Relaxed structures: Sc4AgIn2Ga

Films of Sc4AgIn2Ga with (10-10) faces were cut to different thicknesses. Each has the bulk's composition, and bare surfaces. Indices refer to the conventional cell of the ordered crystal (R-3m). On the cubic axes of the simpler crystal in which Ga and Ag aren't told apart, (10-10) is of the type {211}. The in-plane lattice was held at the bulk's, and all atoms relaxed.

Sc4AgIn2Ga (R-3m), relaxed in PBEsol:
{"group": "R-3m", "cell": {"a": 4.863, "c": 23.813}, "sites": [["Ag", "3a", 0, 0, 0], ["Ga", "3b", 0, 0, 0.5], ["In", "6c", 0, 0, 0.2538], ["Sc", "6c", 0, 0, 0.1267], ["Sc", "6c", 0, 0, 0.3774]]}

The (10-10) surface of Sc4AgIn2Ga (R-3m), 4.2 Å film, relaxed in r2SCAN:
24
Lattice="4.9118 0 0 0 24.0645 0 0 0 15.807" pbc="T T F"
Sc 2.456 11.134 6.22
In 2.456 14.119 6.346
In 2.456 1.748 6.477
Sc 2.456 4.833 6.649
Ag 2.456 7.955 6.629
Sc 2.456 17.108 6.622
Sc 2.456 22.662 6.907
Ga 2.456 19.854 7.004
In 0 9.78 7.081
Sc 0 6.876 7.808
Sc 0 12.913 7.751
Ga 0 4.011 7.903
Ag 0 16.043 7.903
Sc 0 1.145 7.998
Sc 0 19.173 8.056
In 0 22.306 8.726
Ga 2.456 12.232 8.803
Sc 2.456 9.424 8.9
Ag 2.456 0.067 9.178
Sc 2.456 3.188 9.158
Sc 2.456 14.978 9.185
In 2.456 6.274 9.33
In 2.456 17.967 9.461
Sc 2.456 20.952 9.587

The (10-10) surface of Sc4AgIn2Ga (R-3m), 4.2 Å film, relaxed in PBEsol:
24
Lattice="4.8628 0 0 0 23.8139 0 0 0 15.807" pbc="T T F"
Sc 2.431 11.001 6.233
In 2.431 13.978 6.343
In 2.431 1.75 6.491
Sc 2.431 16.929 6.643
Sc 2.431 4.797 6.656
Ag 2.431 7.886 6.659
Sc 2.431 22.449 6.884
Ga 2.431 19.675 7.025
In 0 9.699 7.134
Sc 0 12.798 7.72
Sc 0 6.81 7.796
Ga 0 3.969 7.903
Ag 0 15.876 7.903
Sc 0 1.128 8.011
Sc 0 18.954 8.087
In 0 22.053 8.673
Ga 2.431 12.077 8.782
Sc 2.431 9.303 8.923
Ag 2.431 0.052 9.148
Sc 2.431 3.141 9.151
Sc 2.431 14.823 9.164
In 2.431 6.188 9.316
In 2.431 17.774 9.464
Sc 2.431 20.751 9.574

The (10-10) surface of Sc4AgIn2Ga (R-3m), 5.6 Å film, relaxed in r2SCAN:
32
Lattice="4.9118 0 0 0 24.0645 0 0 0 17.2104" pbc="T T F"
In 2.456 14.08 6.507
Sc 2.456 11.091 6.569
Sc 2.456 17.155 6.714
In 2.456 2.012 6.784
Sc 2.456 4.936 6.844
Ag 2.456 7.915 6.897
Ga 2.456 19.995 6.898
Sc 2.456 23.09 6.858
In 0 9.697 7.265
Sc 0 12.795 7.643
Ag 0 15.721 7.565
Sc 0 18.829 7.684
In 0 21.79 7.65
Ga 0 3.845 7.907
Sc 0 0.797 7.967
Sc 0 6.735 7.965
Sc 2.456 9.308 9.246
Sc 2.456 15.246 9.244
Ga 2.456 12.198 9.304
Sc 2.456 21.278 9.526
Ag 2.456 0.322 9.646
Sc 2.456 3.248 9.567
In 2.456 18.318 9.56
In 2.456 6.346 9.945
Ag 0 8.128 10.314
Ga 0 20.112 10.312
Sc 0 11.107 10.367
In 0 14.031 10.427
Sc 0 17.018 10.353
Sc 0 22.952 10.496
Sc 0 4.952 10.642
In 0 1.963 10.704

The (10-10) surface of Sc4AgIn2Ga (R-3m), 5.6 Å film, relaxed in PBEsol:
32
Lattice="4.8628 0 0 0 23.8139 0 0 0 17.2104" pbc="T T F"
Sc 2.431 10.954 6.599
In 2.431 13.929 6.567
Sc 2.431 16.962 6.731
In 2.431 2.002 6.836
Sc 2.431 4.902 6.848
Ag 2.431 7.84 6.94
Ga 2.431 19.806 6.936
Sc 2.431 22.846 6.87
In 0 9.567 7.301
Sc 0 12.615 7.648
Ag 0 15.525 7.572
In 0 21.527 7.648
Sc 0 18.585 7.679
Ga 0 3.778 7.896
Sc 0 6.637 7.949
Sc 0 0.74 7.953
Sc 2.431 9.239 9.261
Ga 2.431 12.098 9.315
Sc 2.431 15.136 9.258
Sc 2.431 21.105 9.531
Ag 2.431 0.351 9.639
Sc 2.431 3.261 9.562
In 2.431 18.163 9.562
In 2.431 6.309 9.909
Ag 0 8.035 10.27
Sc 0 16.844 10.34
Ga 0 19.884 10.275
Sc 0 10.974 10.362
In 0 13.874 10.374
Sc 0 22.728 10.479
In 0 1.947 10.644
Sc 0 4.922 10.612

The (10-10) surface of Sc4AgIn2Ga (R-3m), 7.0 Å film, relaxed in r2SCAN:
40
Lattice="4.9118 0 0 0 24.0645 0 0 0 18.6139" pbc="T T F"
In 2.456 1.915 6.221
Sc 2.456 4.866 6.424
In 2.456 14.064 6.546
Sc 2.456 11.098 6.639
Sc 2.456 22.931 6.603
Ag 2.456 7.965 6.741
Sc 2.456 17.077 6.696
Ga 2.456 19.997 6.881
In 0 9.736 7.394
Ga 0 3.877 7.55
Ag 0 15.777 7.611
Sc 0 0.941 7.819
Sc 0 6.794 7.801
In 0 22.011 7.85
Sc 0 12.878 7.94
Sc 0 18.996 7.899
Sc 2.456 2.93 9.082
In 2.456 5.908 9.212
Ag 2.456 0 9.307
Sc 2.456 9.044 9.258
Ga 2.456 12.032 9.307
Sc 2.456 15.021 9.355
In 2.456 18.157 9.402
Sc 2.456 21.134 9.532
Sc 0 5.069 10.715
Sc 0 11.187 10.674
In 0 2.053 10.764
Sc 0 17.271 10.813
Sc 0 23.123 10.795
Ag 0 8.288 11.003
Ga 0 20.188 11.064
In 0 14.329 11.22
Ga 2.456 4.067 11.733
Sc 2.456 6.988 11.918
Ag 2.456 16.099 11.873
Sc 2.456 1.134 12.011
Sc 2.456 12.967 11.975
In 2.456 10.001 12.068
Sc 2.456 19.198 12.19
In 2.456 22.149 12.393

The (10-10) surface of Sc4AgIn2Ga (R-3m), 7.0 Å film, relaxed in PBEsol:
40
Lattice="4.8628 0 0 0 23.8139 0 0 0 18.6139" pbc="T T F"
In 2.431 1.905 6.275
Sc 2.431 4.846 6.455
In 2.431 13.914 6.556
Sc 2.431 22.708 6.629
Sc 2.431 10.966 6.659
Sc 2.431 16.903 6.711
Ag 2.431 7.892 6.787
Ga 2.431 19.806 6.894
In 0 9.636 7.441
Ga 0 3.838 7.581
Ag 0 15.602 7.646
Sc 0 0.921 7.843
Sc 0 6.723 7.83
In 0 21.751 7.85
Sc 0 12.725 7.942
Sc 0 18.776 7.902
Sc 2.431 2.907 9.085
In 2.431 5.855 9.219
Ag 2.431 0 9.307
Sc 2.431 8.949 9.281
Ga 2.431 11.907 9.307
Sc 2.431 14.865 9.333
In 2.431 17.958 9.395
Sc 2.431 20.907 9.529
Sc 0 5.037 10.712
Sc 0 11.089 10.672
In 0 2.063 10.764
Sc 0 17.091 10.784
Sc 0 22.892 10.771
Ag 0 8.212 10.968
Ga 0 19.976 11.033
In 0 14.178 11.173
Ga 2.431 4.008 11.72
Ag 2.431 15.922 11.827
Sc 2.431 6.911 11.903
Sc 2.431 1.106 11.985
Sc 2.431 12.848 11.955
In 2.431 9.9 12.058
Sc 2.431 18.968 12.159
In 2.431 21.909 12.339
